Relaxed structures: Y2Ni4AuAs3

One point defect at a time was put into Y2Ni4AuAs3: Y-on-Ni antisite (site 1 of 3); Ni vacancy (site 2 of 3); Y vacancy. The perfect cell has 30 atoms. Its lattice was held, and the atoms relaxed.

Y2Ni4AuAs3 (P-4m2), relaxed in r2SCAN:
{"group": "P-4m2", "cell": {"a": 4.074, "c": 9.74}, "sites": [["As", "1d", 0, 0, 0.5], ["As", "2g", 0, 0.5, 0.128], ["Au", "1c", 0.5, 0.5, 0.5], ["Ni", "1a", 0, 0, 0], ["Ni", "1b", 0.5, 0.5, 0], ["Ni", "2g", 0, 0.5, 0.3594], ["Y", "2g", 0, 0.5, 0.7574]]}

Y2Ni4AuAs3 (P-4m2), relaxed in PBEsol:
{"group": "P-4m2", "cell": {"a": 4.014, "c": 9.812}, "sites": [["As", "1d", 0, 0, 0.5], ["As", "2g", 0, 0.5, 0.1278], ["Au", "1c", 0.5, 0.5, 0.5], ["Ni", "1a", 0, 0, 0], ["Ni", "1b", 0.5, 0.5, 0], ["Ni", "2g", 0, 0.5, 0.3561], ["Y", "2g", 0, 0.5, 0.7572]]}

Y2Ni4AuAs3 (P-4m2), relaxed in r2SCAN+rVV10:
{"group": "P-4m2", "cell": {"a": 4.052, "c": 9.738}, "sites": [["As", "1d", 0, 0, 0.5], ["As", "2g", 0, 0.5, 0.1281], ["Au", "1c", 0.5, 0.5, 0.5], ["Ni", "1a", 0, 0, 0], ["Ni", "1b", 0.5, 0.5, 0], ["Ni", "2g", 0, 0.5, 0.3588], ["Y", "2g", 0, 0.5, 0.7571]]}

A neutral Y-on-Ni antisite (site 1 of 3) in Y2Ni4AuAs3 (P-4m2), 30-atom cell, relaxed in r2SCAN:
{"group": "C222", "cell": {"a": 5.761, "b": 17.283, "c": 9.74}, "sites": [["As", "2d", 0, 0, 0.5], ["As", "4h", 0, 0.3299, 0.5], ["As", "4k", 0.25, 0.25, 0.1221], ["As", "8l", 0.2202, 0.4091, 0.8562], ["Au", "2c", 0, 0.5, 0.5], ["Au", "4h", 0, 0.1748, 0.5], ["Ni", "2b", 0, 0.5, 0], ["Ni", "4g", 0, 0.1649, 0], ["Ni", "4g", 0, 0.329, 0], ["Ni", "4k", 0.25, 0.25, 0.3473], ["Ni", "8l", 0.243, 0.0846, 0.628], ["Y", "2a", 0, 0, 0], ["Y", "4k", 0.25, 0.25, 0.7584], ["Y", "8l", 0.246, 0.4114, 0.2655]]}

A neutral Y-on-Ni antisite (site 1 of 3) in Y2Ni4AuAs3 (P-4m2), 30-atom cell, relaxed in PBEsol:
{"group": "C222", "cell": {"a": 5.677, "b": 17.031, "c": 9.812}, "sites": [["As", "2d", 0, 0, 0.5], ["As", "4h", 0, 0.3301, 0.5], ["As", "4k", 0.25, 0.25, 0.1225], ["As", "8l", 0.2197, 0.4093, 0.8561], ["Au", "2c", 0, 0.5, 0.5], ["Au", "4h", 0, 0.1744, 0.5], ["Ni", "2b", 0, 0.5, 0], ["Ni", "4g", 0, 0.165, 0], ["Ni", "4g", 0, 0.3298, 0], ["Ni", "4k", 0.25, 0.25, 0.3454], ["Ni", "8l", 0.2435, 0.0844, 0.6313], ["Y", "2a", 0, 0, 0], ["Y", "4k", 0.25, 0.25, 0.7574], ["Y", "8l", 0.2488, 0.4123, 0.264]]}

A neutral Y-on-Ni antisite (site 1 of 3) in Y2Ni4AuAs3 (P-4m2), 30-atom cell, relaxed in r2SCAN+rVV10:
{"group": "C222", "cell": {"a": 5.73, "b": 17.19, "c": 9.738}, "sites": [["As", "2d", 0, 0, 0.5], ["As", "4h", 0, 0.3299, 0.5], ["As", "4k", 0.25, 0.25, 0.1219], ["As", "8l", 0.2202, 0.4094, 0.8555], ["Au", "2c", 0, 0.5, 0.5], ["Au", "4h", 0, 0.175, 0.5], ["Ni", "2b", 0, 0.5, 0], ["Ni", "4g", 0, 0.1648, 0], ["Ni", "4g", 0, 0.3296, 0], ["Ni", "4k", 0.25, 0.25, 0.3465], ["Ni", "8l", 0.2434, 0.0848, 0.6281], ["Y", "2a", 0, 0, 0], ["Y", "4k", 0.25, 0.25, 0.7581], ["Y", "8l", 0.2476, 0.4118, 0.2651]]}

A neutral Ni vacancy (site 2 of 3) in Y2Ni4AuAs3 (P-4m2), 30-atom cell, relaxed in r2SCAN:
{"group": "C222", "cell": {"a": 5.761, "b": 17.283, "c": 9.74}, "sites": [["As", "2d", 0, 0, 0.5], ["As", "4h", 0, 0.3343, 0.5], ["As", "4k", 0.25, 0.25, 0.1309], ["As", "8l", 0.2497, 0.0844, 0.8757], ["Au", "2c", 0, 0.5, 0.5], ["Au", "4h", 0, 0.1645, 0.5], ["Ni", "2a", 0, 0, 0], ["Ni", "4g", 0, 0.1694, 0], ["Ni", "4g", 0, 0.3317, 0], ["Ni", "4k", 0.25, 0.25, 0.3626], ["Ni", "8l", 0.2492, 0.4177, 0.6437], ["Y", "4k", 0.25, 0.25, 0.7553], ["Y", "8l", 0.2494, 0.4175, 0.2367]]}

A neutral Ni vacancy (site 2 of 3) in Y2Ni4AuAs3 (P-4m2), 30-atom cell, relaxed in PBEsol:
{"group": "C222", "cell": {"a": 5.677, "b": 17.031, "c": 9.812}, "sites": [["As", "2d", 0, 0, 0.5], ["As", "4h", 0, 0.3343, 0.5], ["As", "4k", 0.25, 0.25, 0.1302], ["As", "8l", 0.2458, 0.4169, 0.8772], ["Au", "2c", 0, 0.5, 0.5], ["Au", "4h", 0, 0.1645, 0.5], ["Ni", "2a", 0, 0, 0], ["Ni", "4g", 0, 0.168, 0], ["Ni", "4g", 0, 0.3312, 0], ["Ni", "4k", 0.25, 0.25, 0.3591], ["Ni", "8l", 0.2489, 0.4175, 0.6475], ["Y", "4k", 0.25, 0.25, 0.7558], ["Y", "8l", 0.249, 0.0828, 0.2385]]}

A neutral Ni vacancy (site 2 of 3) in Y2Ni4AuAs3 (P-4m2), 30-atom cell, relaxed in r2SCAN+rVV10:
{"group": "C222", "cell": {"a": 5.73, "b": 17.19, "c": 9.738}, "sites": [["As", "2d", 0, 0, 0.5], ["As", "4h", 0, 0.3343, 0.5], ["As", "4k", 0.25, 0.25, 0.1309], ["As", "8l", 0.249, 0.416, 0.876], ["Au", "2c", 0, 0.5, 0.5], ["Au", "4h", 0, 0.1645, 0.5], ["Ni", "2a", 0, 0, 0], ["Ni", "4g", 0, 0.169, 0], ["Ni", "4g", 0, 0.3315, 0], ["Ni", "4k", 0.25, 0.25, 0.3619], ["Ni", "8l", 0.2492, 0.4176, 0.6444], ["Y", "4k", 0.25, 0.25, 0.7551], ["Y", "8l", 0.2496, 0.4175, 0.2373]]}

A neutral Y vacancy in Y2Ni4AuAs3 (P-4m2), 30-atom cell, relaxed in r2SCAN:
29
Lattice="4.0736 4.0736 0 -8.1471 4.0736 0 0 0 9.7402" pbc="T T T"
Ni -2.074 2.015 0.025
Ni 0.038 4.121 0.011
Ni -6.073 6.132 0.025
Ni -4.112 8.099 0.011
As -6.12 4.068 1.236
As -2.027 4.079 1.236
As 2.037 4.074 1.29
Y -4.069 6.127 2.386
Y -0.005 6.094 2.386
Ni -6.05 4.013 3.487
Ni -2.097 4.134 3.487
Ni 2.037 4.074 3.543
As 0.002 0.008 4.842
Au 1.932 1.994 4.813
Au -1.932 2.079 4.813
As -0.002 4.066 4.842
As -4.074 4.074 4.879
Au -2.037 6.11 4.968
Ni -3.98 2.035 6.191
Ni -4.167 6.112 6.191
Ni 0 2.037 6.333
Y 2.037 4.074 7.343
Y -6.131 4.075 7.365
Y -2.016 4.072 7.365
As -4.065 2.045 8.463
As -4.083 6.102 8.463
As 0 2.037 8.576
Ni -4.074 4.074 9.731
Ni -2.037 6.11 9.695

A neutral Y vacancy in Y2Ni4AuAs3 (P-4m2), 30-atom cell, relaxed in PBEsol:
29
Lattice="4.0142 4.0142 0 -8.0285 4.0142 0 0 0 9.8125" pbc="T T T"
Ni -2.035 1.982 0.013
Ni 0.035 4.051 0.008
Ni -5.993 6.046 0.013
Ni -4.05 7.991 0.008
As -6.04 4.023 1.243
As -1.988 4.005 1.243
As 2.007 4.014 1.3
Y -4.007 6.027 2.398
Y -0.007 6.015 2.398
Ni -5.969 3.975 3.481
Ni 2.007 4.014 3.537
Ni -2.059 4.054 3.481
As 0.009 0.01 4.876
Au -1.94 2.038 4.872
Au 1.94 1.976 4.872
As -4.014 4.014 4.922
As -0.009 4.004 4.876
Au -2.007 6.021 4.967
Ni -3.952 2.003 6.287
Ni -4.076 6.026 6.287
Ni 0 2.007 6.38
Y -6.037 4.011 7.421
Y -1.992 4.018 7.421
Y 2.007 4.014 7.4
As -4.01 2.014 8.539
As -4.019 6.014 8.539
As 0 2.007 8.619
Ni -4.014 4.014 9.809
Ni -2.007 6.021 9.785

A neutral Y vacancy in Y2Ni4AuAs3 (P-4m2), 30-atom cell, relaxed in r2SCAN+rVV10:
29
Lattice="4.0517 4.0517 0 -8.1033 4.0517 0 0 0 9.7377" pbc="T T T"
Ni -2.059 2.003 0.025
Ni 0.038 4.094 0.012
Ni -6.045 6.1 0.025
Ni -4.09 8.061 0.012
As -6.09 4.049 1.237
As -2.013 4.054 1.237
As 2.026 4.052 1.294
Y -4.047 6.092 2.387
Y -0.004 6.063 2.387
Ni -6.021 3.994 3.48
Ni -2.082 4.11 3.48
Ni 2.026 4.052 3.537
As 0.003 0.008 4.839
Au 1.926 1.984 4.813
Au -1.926 2.067 4.813
As -0.003 4.043 4.839
As -4.052 4.052 4.878
Au -2.026 6.077 4.963
Ni -3.961 2.024 6.198
Ni -4.143 6.079 6.198
Ni 0 2.026 6.331
Y 2.026 4.052 7.337
Y -6.097 4.052 7.362
Y -2.007 4.051 7.362
As -4.042 2.033 8.462
As -4.061 6.07 8.462
As 0 2.026 8.567
Ni -4.052 4.052 9.729
Ni -2.026 6.077 9.695
